Relaxed structures: Al2BP3

Biaxial strain was applied to Al2BP3 in the (001) plane. Positive strain is tensile. Indices refer to the conventional cell of the ordered crystal (Imm2). The atoms and the rest of the lattice relaxed, so that the only stress is the imposed one.

Al2BP3 (Imm2), relaxed in SOGGA11 (VASP):
{"group": "Imm2", "cell": {"a": 3.575, "b": 10.927, "c": 5.249}, "sites": [["Al", "4d", 0, 0.1624, 0.0028], ["B", "2b", 0, 0.5, 0.005], ["P", "2a", 0, 0, 0.3018], ["P", "4d", 0, 0.3521, 0.2188]]}

Al2BP3 (Imm2), relaxed in LDA (GPAW):
{"group": "Imm2", "cell": {"a": 3.563, "b": 10.876, "c": 5.219}, "sites": [["Al", "4d", 0, 0.1626, 0.0024], ["B", "2b", 0, 0.5, 0.0049], ["P", "2a", 0, 0, 0.3007], ["P", "4d", 0, 0.3517, 0.2198]]}

Al2BP3 (Imm2), +0.75% biaxial strain in the (001) plane, relaxed in PBEsol (Quantum ESPRESSO):
{"group": "Imm2", "cell": {"a": 3.611, "b": 11.018, "c": 5.216}, "sites": [["Al", "4d", 0, 0.1629, 0.9977], ["B", "2b", 0, 0.5, 0.9946], ["P", "2a", 0, 0, 0.7001], ["P", "4d", 0, 0.3517, 0.7799]]}

Al2BP3 (Imm2), +0.75% biaxial strain in the (001) plane, relaxed in SOGGA11 (VASP):
{"group": "Imm2", "cell": {"a": 3.602, "b": 11.009, "c": 5.215}, "sites": [["Al", "4d", 0, 0.1627, 0.9972], ["B", "2b", 0, 0.5, 0.9946], ["P", "2a", 0, 0, 0.6987], ["P", "4d", 0, 0.3522, 0.7811]]}

Al2BP3 (Imm2), +0.75% biaxial strain in the (001) plane, relaxed in LDA (GPAW):
{"group": "Imm2", "cell": {"a": 3.59, "b": 10.958, "c": 5.187}, "sites": [["Al", "4d", 0, 0.1629, 0.9977], ["B", "2b", 0, 0.5, 0.9947], ["P", "2a", 0, 0, 0.6999], ["P", "4d", 0, 0.3518, 0.7801]]}

Al2BP3 (Imm2), +0.75% biaxial strain in the (001) plane, relaxed in r2SCAN (VASP):
{"group": "Imm2", "cell": {"a": 3.632, "b": 11.041, "c": 5.222}, "sites": [["Al", "4d", 0, 0.163, 0.0014], ["B", "2b", 0, 0.5, 0.0067], ["P", "2a", 0, 0, 0.2974], ["P", "4d", 0, 0.3509, 0.2216]]}

Al2BP3 (Imm2), +1.5% biaxial strain in the (001) plane, relaxed in PBEsol (Quantum ESPRESSO):
{"group": "Imm2", "cell": {"a": 3.638, "b": 11.1, "c": 5.184}, "sites": [["Al", "4d", 0, 0.1632, 0.0022], ["B", "2b", 0, 0.5, 0.0059], ["P", "2a", 0, 0, 0.2993], ["P", "4d", 0, 0.3517, 0.2202]]}

Al2BP3 (Imm2), +1.5% biaxial strain in the (001) plane, relaxed in SOGGA11 (VASP):
{"group": "Imm2", "cell": {"a": 3.629, "b": 11.091, "c": 5.18}, "sites": [["Al", "4d", 0, 0.163, 0.9973], ["B", "2b", 0, 0.5, 0.9942], ["P", "2a", 0, 0, 0.6993], ["P", "4d", 0, 0.3523, 0.781]]}

Al2BP3 (Imm2), +1.5% biaxial strain in the (001) plane, relaxed in LDA (GPAW):
{"group": "Imm2", "cell": {"a": 3.617, "b": 11.039, "c": 5.155}, "sites": [["Al", "4d", 0, 0.1632, 0.0022], ["B", "2b", 0, 0.5, 0.0057], ["P", "2a", 0, 0, 0.2995], ["P", "4d", 0, 0.3519, 0.2201]]}

Al2BP3 (Imm2), +1.5% biaxial strain in the (001) plane, relaxed in r2SCAN (VASP):
{"group": "Imm2", "cell": {"a": 3.659, "b": 11.123, "c": 5.192}, "sites": [["Al", "4d", 0, 0.1633, 0.0012], ["B", "2b", 0, 0.5, 0.0072], ["P", "2a", 0, 0, 0.2968], ["P", "4d", 0, 0.351, 0.2218]]}

Al2BP3 (Imm2), +2.25% biaxial strain in the (001) plane, relaxed in PBEsol (Quantum ESPRESSO):
{"group": "Imm2", "cell": {"a": 3.665, "b": 11.182, "c": 5.151}, "sites": [["Al", "4d", 0, 0.1635, 0.0021], ["B", "2b", 0, 0.5, 0.0063], ["P", "2a", 0, 0, 0.2988], ["P", "4d", 0, 0.3518, 0.2204]]}

Al2BP3 (Imm2), +2.25% biaxial strain in the (001) plane, relaxed in SOGGA11 (VASP):
{"group": "Imm2", "cell": {"a": 3.656, "b": 11.173, "c": 5.144}, "sites": [["Al", "4d", 0, 0.1633, 0.0026], ["B", "2b", 0, 0.5, 0.0062], ["P", "2a", 0, 0, 0.3002], ["P", "4d", 0, 0.3524, 0.2192]]}

Al2BP3 (Imm2), +2.25% biaxial strain in the (001) plane, relaxed in LDA (GPAW):
{"group": "Imm2", "cell": {"a": 3.644, "b": 11.121, "c": 5.122}, "sites": [["Al", "4d", 0, 0.1635, 0.0021], ["B", "2b", 0, 0.5, 0.0062], ["P", "2a", 0, 0, 0.299], ["P", "4d", 0, 0.3519, 0.2203]]}

Al2BP3 (Imm2), +2.25% biaxial strain in the (001) plane, relaxed in r2SCAN (VASP):
{"group": "Imm2", "cell": {"a": 3.686, "b": 11.205, "c": 5.161}, "sites": [["Al", "4d", 0, 0.1635, 0.0011], ["B", "2b", 0, 0.5, 0.0077], ["P", "2a", 0, 0, 0.2962], ["P", "4d", 0, 0.351, 0.222]]}

Al2BP3 (Imm2), +2.25% biaxial strain in the (001) plane, other dimensions held, relaxed in PBEsol (Quantum ESPRESSO):
{"group": "Imm2", "cell": {"a": 3.665, "b": 11.182, "c": 5.248}, "sites": [["Al", "4d", 0, 0.163, 0.0014], ["B", "2b", 0, 0.5, 0.0071], ["P", "2a", 0, 0, 0.2993], ["P", "4d", 0, 0.3516, 0.2203]]}

Al2BP3 (Imm2), +2.25% biaxial strain in the (001) plane, other dimensions held, relaxed in SOGGA11 (VASP):
{"group": "Imm2", "cell": {"a": 3.656, "b": 11.173, "c": 5.249}, "sites": [["Al", "4d", 0, 0.1627, 0.002], ["B", "2b", 0, 0.5, 0.0071], ["P", "2a", 0, 0, 0.3008], ["P", "4d", 0, 0.3522, 0.2191]]}

Al2BP3 (Imm2), +2.25% biaxial strain in the (001) plane, other dimensions held, relaxed in LDA (GPAW):
{"group": "Imm2", "cell": {"a": 3.644, "b": 11.121, "c": 5.219}, "sites": [["Al", "4d", 0, 0.163, 0.0015], ["B", "2b", 0, 0.5, 0.007], ["P", "2a", 0, 0, 0.2995], ["P", "4d", 0, 0.3517, 0.2202]]}

Al2BP3 (Imm2), +2.25% biaxial strain in the (001) plane, other dimensions held, relaxed in r2SCAN (VASP):
{"group": "Imm2", "cell": {"a": 3.686, "b": 11.205, "c": 5.251}, "sites": [["Al", "4d", 0, 0.1631, 0.0006], ["B", "2b", 0, 0.5, 0.0084], ["P", "2a", 0, 0, 0.2966], ["P", "4d", 0, 0.3508, 0.2219]]}
